Relaxed structures: MgNiGaO4

Biaxial strain was applied to MgNiGaO4 in the (100) plane. Positive strain is tensile. Indices refer to the conventional cell of the ordered crystal (Imma). The atoms and the rest of the lattice relaxed, so that the only stress is the imposed one.

MgNiGaO4 (Imma), -0.5% biaxial strain in the (100) plane, spin-polarized, relaxed in r2SCAN (VASP):
{"group": "Imma", "cell": {"a": 5.853, "b": 5.875, "c": 7.983}, "sites": [["Ga", "4e", 0, 0.25, 0.3621], ["Mg", "4d", 0.25, 0.25, 0.75], ["Ni", "4a", 0, 0, 0], ["O", "8h", 0, 0.0136, 0.7653], ["O", "8i", 0.2348, 0.25, 0.0036]]}

MgNiGaO4 (Imma), -0.5% biaxial strain in the (100) plane, spin-polarized, relaxed in PBEsol (VASP):
{"group": "Imma", "cell": {"a": 5.835, "b": 5.865, "c": 8.004}, "sites": [["Ga", "4e", 0, 0.25, 0.361], ["Mg", "4d", 0.25, 0.25, 0.75], ["Ni", "4a", 0, 0, 0], ["O", "8h", 0, 0.0133, 0.7648], ["O", "8i", 0.2319, 0.25, 0.0042]]}

MgNiGaO4 (Imma), +0.5% biaxial strain in the (100) plane, spin-polarized, relaxed in r2SCAN (VASP):
{"group": "Imma", "cell": {"a": 5.808, "b": 5.934, "c": 8.063}, "sites": [["Ga", "4e", 0, 0.25, 0.3603], ["Mg", "4d", 0.25, 0.25, 0.75], ["Ni", "4a", 0, 0, 0], ["O", "8h", 0, 0.0122, 0.7667], ["O", "8i", 0.2356, 0.25, 0.0028]]}

MgNiGaO4 (Imma), +0.5% biaxial strain in the (100) plane, spin-polarized, relaxed in PBEsol (VASP):
{"group": "Imma", "cell": {"a": 5.787, "b": 5.923, "c": 8.084}, "sites": [["Ga", "4e", 0, 0.25, 0.3594], ["Mg", "4d", 0.25, 0.25, 0.75], ["Ni", "4a", 0, 0, 0], ["O", "8h", 0, 0.0118, 0.7662], ["O", "8i", 0.2326, 0.25, 0.0034]]}

MgNiGaO4 (Imma), +1% biaxial strain in the (100) plane, spin-polarized, relaxed in r2SCAN (VASP):
{"group": "Imma", "cell": {"a": 5.786, "b": 5.964, "c": 8.103}, "sites": [["Ga", "4e", 0, 0.25, 0.3594], ["Mg", "4d", 0.25, 0.25, 0.75], ["Ni", "4a", 0, 0, 0], ["O", "8h", 0, 0.0116, 0.7674], ["O", "8i", 0.236, 0.25, 0.0025]]}

MgNiGaO4 (Imma), +1% biaxial strain in the (100) plane, spin-polarized, relaxed in PBEsol (VASP):
{"group": "Imma", "cell": {"a": 5.765, "b": 5.953, "c": 8.124}, "sites": [["Ga", "4e", 0, 0.25, 0.3586], ["Mg", "4d", 0.25, 0.25, 0.75], ["Ni", "4a", 0, 0, 0], ["O", "8h", 0, 0.0112, 0.7668], ["O", "8i", 0.233, 0.25, 0.003]]}

MgNiGaO4 (Imma), +1% biaxial strain in the (100) plane, other dimensions held, spin-polarized, relaxed in r2SCAN (VASP):
{"group": "Imma", "cell": {"a": 5.83, "b": 5.964, "c": 8.103}, "sites": [["Ga", "4e", 0, 0.25, 0.3599], ["Mg", "4d", 0.25, 0.25, 0.75], ["Ni", "4a", 0, 0, 0], ["O", "8h", 0, 0.012, 0.7671], ["O", "8i", 0.2359, 0.25, 0.0029]]}

MgNiGaO4 (Imma), +1% biaxial strain in the (100) plane, other dimensions held, spin-polarized, relaxed in PBEsol (VASP):
{"group": "Imma", "cell": {"a": 5.811, "b": 5.953, "c": 8.124}, "sites": [["Ga", "4e", 0, 0.25, 0.3589], ["Mg", "4d", 0.25, 0.25, 0.75], ["Ni", "4a", 0, 0, 0], ["O", "8h", 0, 0.0116, 0.7666], ["O", "8i", 0.2328, 0.25, 0.0035]]}
